Relaxed structures: Sc2BiFeO6

One point defect at a time was put into Sc2BiFeO6: Bi-on-Sc antisite (site 1 of 2); Fe vacancy; Bi interstitial. The perfect cell has 40 atoms. Its lattice was held, and the atoms relaxed.

Sc2BiFeO6 (R3), spin-polarized, relaxed in PBE (VASP):
{"group": "R3", "cell": {"a": 5.487, "c": 14.477}, "sites": [["Bi", "3a", 0, 0, 0.4988], ["Fe", "3a", 0, 0, 0.2786], ["O", "9b", 0.0112, 0.3113, 0.3815], ["O", "9b", 0.0195, 0.5997, 0.5521], ["Sc", "3a", 0, 0, 0.7774], ["Sc", "3a", 0, 0, 0.9904]]}

A neutral Bi-on-Sc antisite (site 1 of 2) in Sc2BiFeO6 (R3), 40-atom cell, spin-polarized, relaxed in PBE (VASP):
{"group": "R3", "cell": {"a": 10.975, "c": 14.477}, "sites": [["Bi", "3a", 0, 0, 0.2288], ["Bi", "3a", 0, 0, 0.5022], ["Bi", "9b", 0.0084, 0.5069, 0.4998], ["Fe", "3a", 0, 0, 0.7206], ["Fe", "9b", 0.1657, 0.8304, 0.0547], ["O", "9b", 0.0011, 0.3463, 0.6166], ["O", "9b", 0.0081, 0.83, 0.9486], ["O", "9b", 0.0102, 0.8546, 0.6215], ["O", "9b", 0.0106, 0.2067, 0.4458], ["O", "9b", 0.0108, 0.7103, 0.4517], ["O", "9b", 0.0313, 0.1601, 0.1088], ["O", "9b", 0.1488, 0.6854, 0.9544], ["O", "9b", 0.1756, 0.0449, 0.7823], ["Sc", "3a", 0, 0, 0.0068], ["Sc", "9b", 0.0013, 0.4993, 0.2236], ["Sc", "9b", 0.1692, 0.3396, 0.3446]]}

A neutral Fe vacancy in Sc2BiFeO6 (R3), 40-atom cell, spin-polarized, relaxed in PBE (VASP):
{"group": "R3", "cell": {"a": 10.975, "c": 14.477}, "sites": [["Bi", "3a", 0, 0, 0.5235], ["Bi", "9b", 0.0009, 0.4972, 0.4983], ["Fe", "9b", 0.1661, 0.8245, 0.0525], ["O", "9b", 0.0032, 0.177, 0.452], ["O", "9b", 0.0045, 0.354, 0.6232], ["O", "9b", 0.0094, 0.7031, 0.4415], ["O", "9b", 0.0116, 0.8309, 0.9495], ["O", "9b", 0.0411, 0.1648, 0.1142], ["O", "9b", 0.1618, 0.1608, 0.6086], ["O", "9b", 0.168, 0.4568, 0.4505], ["O", "9b", 0.1747, 0.686, 0.9543], ["Sc", "3a", 0, 0, 0.0095], ["Sc", "3a", 0, 0, 0.2268], ["Sc", "9b", 0.1666, 0.3382, 0.5573], ["Sc", "9b", 0.1677, 0.3366, 0.343]]}

A neutral Bi interstitial in Sc2BiFeO6 (R3), 40-atom cell, spin-polarized, relaxed in PBE (VASP):
41
Lattice="5.4874 -3.1681 4.8256 5.4874 3.1681 -4.8256 0 6.3362 4.8256" pbc="T T T"
O 6.512 4.556 -2.371
Sc 5.18 3.138 -1.768
O 6.969 1.986 -0.926
O 4.385 1.474 -0.768
O 5.001 4.24 0.027
Bi 2.631 1.365 0.578
Fe 5.392 6.198 0.62
Fe 8.261 1.504 0.739
Fe 6.267 2.926 0.744
O 8.08 3.716 1.041
O 5.165 8.312 1.303
O 3.591 5.857 1.538
O 6.193 1.186 1.553
Bi 7.862 7.683 1.883
O 3.181 2.964 2.329
O 3.531 0.123 2.486
O 9.049 1.164 2.517
O 6.474 5.814 2.599
Sc 8.159 4.606 2.958
Sc 5.435 -0.115 3.095
Bi 5.206 3.461 3.075
Sc 2.405 4.718 3.204
O 10.037 3.921 3.728
Sc 2.65 1.505 3.897
O 1.43 6.32 3.96
O 7.285 3.219 4.163
O 7.185 -0.096 4.267
O 4.162 5.005 4.305
Sc 10.419 6.059 4.282
O 4.707 1.72 4.369
O 4.596 -1.457 4.568
O 1.727 3.269 4.631
Sc 5.81 6.378 4.565
Sc 8.3 1.588 4.688
O 8.179 5.89 4.784
Fe 5.491 3.083 5.817
O 5.975 4.893 6.327
O 6.676 1.623 6.378
Bi 5.225 -0.124 6.526
Bi 8.271 4.708 6.703
O 3.949 3.023 7.143
